Relaxed structures: Mg4Zn3O7

Biaxial strain was applied to Mg4Zn3O7 in the (001) plane. Positive strain is tensile. The atoms and the rest of the lattice relaxed, so that the only stress is the imposed one.

Mg4Zn3O7 (I4/mmm), -1.5% biaxial strain in the (001) plane, relaxed in r2SCAN (VASP):
{"group": "I4/mmm", "cell": {"a": 2.945, "c": 30.101}, "sites": [["Mg", "4e", 0, 0, 0.1445], ["Mg", "4e", 0, 0, 0.2849], ["O", "2b", 0, 0, 0.5], ["O", "4e", 0, 0, 0.0736], ["O", "4e", 0, 0, 0.2149], ["O", "4e", 0, 0, 0.3547], ["Zn", "2a", 0, 0, 0], ["Zn", "4e", 0, 0, 0.4269]]}

Mg4Zn3O7 (I4/mmm), -1.5% biaxial strain in the (001) plane, relaxed in PBEsol (VASP):
{"group": "I4/mmm", "cell": {"a": 2.952, "c": 30.105}, "sites": [["Mg", "4e", 0, 0, 0.1439], ["Mg", "4e", 0, 0, 0.2851], ["O", "2b", 0, 0, 0.5], ["O", "4e", 0, 0, 0.0731], ["O", "4e", 0, 0, 0.2148], ["O", "4e", 0, 0, 0.3552], ["Zn", "2a", 0, 0, 0], ["Zn", "4e", 0, 0, 0.4273]]}

Mg4Zn3O7 (I4/mmm), -3% biaxial strain in the (001) plane, relaxed in r2SCAN (VASP):
{"group": "I4/mmm", "cell": {"a": 2.9, "c": 30.543}, "sites": [["Mg", "4e", 0, 0, 0.1449], ["Mg", "4e", 0, 0, 0.2848], ["O", "2b", 0, 0, 0.5], ["O", "4e", 0, 0, 0.074], ["O", "4e", 0, 0, 0.2151], ["O", "4e", 0, 0, 0.3543], ["Zn", "2a", 0, 0, 0], ["Zn", "4e", 0, 0, 0.4266]]}

Mg4Zn3O7 (I4/mmm), -3% biaxial strain in the (001) plane, relaxed in PBEsol (VASP):
{"group": "I4/mmm", "cell": {"a": 2.907, "c": 30.549}, "sites": [["Mg", "4e", 0, 0, 0.1445], ["Mg", "4e", 0, 0, 0.2849], ["O", "2b", 0, 0, 0.5], ["O", "4e", 0, 0, 0.0736], ["O", "4e", 0, 0, 0.2149], ["O", "4e", 0, 0, 0.3547], ["Zn", "2a", 0, 0, 0], ["Zn", "4e", 0, 0, 0.4268]]}

Mg4Zn3O7 (I4/mmm), -4.5% biaxial strain in the (001) plane, relaxed in r2SCAN (VASP):
{"group": "I4/mmm", "cell": {"a": 2.856, "c": 31.063}, "sites": [["Mg", "4e", 0, 0, 0.1457], ["Mg", "4e", 0, 0, 0.2845], ["O", "2b", 0, 0, 0.5], ["O", "4e", 0, 0, 0.0748], ["O", "4e", 0, 0, 0.2154], ["O", "4e", 0, 0, 0.3536], ["Zn", "2a", 0, 0, 0], ["Zn", "4e", 0, 0, 0.4257]]}

Mg4Zn3O7 (I4/mmm), -4.5% biaxial strain in the (001) plane, relaxed in PBEsol (VASP):
{"group": "I4/mmm", "cell": {"a": 2.862, "c": 31.044}, "sites": [["Mg", "4e", 0, 0, 0.145], ["Mg", "4e", 0, 0, 0.2847], ["O", "2b", 0, 0, 0.5], ["O", "4e", 0, 0, 0.0742], ["O", "4e", 0, 0, 0.2151], ["O", "4e", 0, 0, 0.3542], ["Zn", "2a", 0, 0, 0], ["Zn", "4e", 0, 0, 0.4262]]}

Mg4Zn3O7 (I4/mmm), -4.5% biaxial strain in the (001) plane, other dimensions held, relaxed in r2SCAN (VASP):
{"group": "I4/mmm", "cell": {"a": 2.856, "c": 29.693}, "sites": [["Mg", "4e", 0, 0, 0.1448], ["Mg", "4e", 0, 0, 0.2848], ["O", "2b", 0, 0, 0.5], ["O", "4e", 0, 0, 0.074], ["O", "4e", 0, 0, 0.215], ["O", "4e", 0, 0, 0.3544], ["Zn", "2a", 0, 0, 0], ["Zn", "4e", 0, 0, 0.4266]]}

Mg4Zn3O7 (I4/mmm), -4.5% biaxial strain in the (001) plane, other dimensions held, relaxed in PBEsol (VASP):
{"group": "I4/mmm", "cell": {"a": 2.862, "c": 29.695}, "sites": [["Mg", "4e", 0, 0, 0.1444], ["Mg", "4e", 0, 0, 0.2849], ["O", "2b", 0, 0, 0.5], ["O", "4e", 0, 0, 0.0735], ["O", "4e", 0, 0, 0.2149], ["O", "4e", 0, 0, 0.3548], ["Zn", "2a", 0, 0, 0], ["Zn", "4e", 0, 0, 0.4269]]}
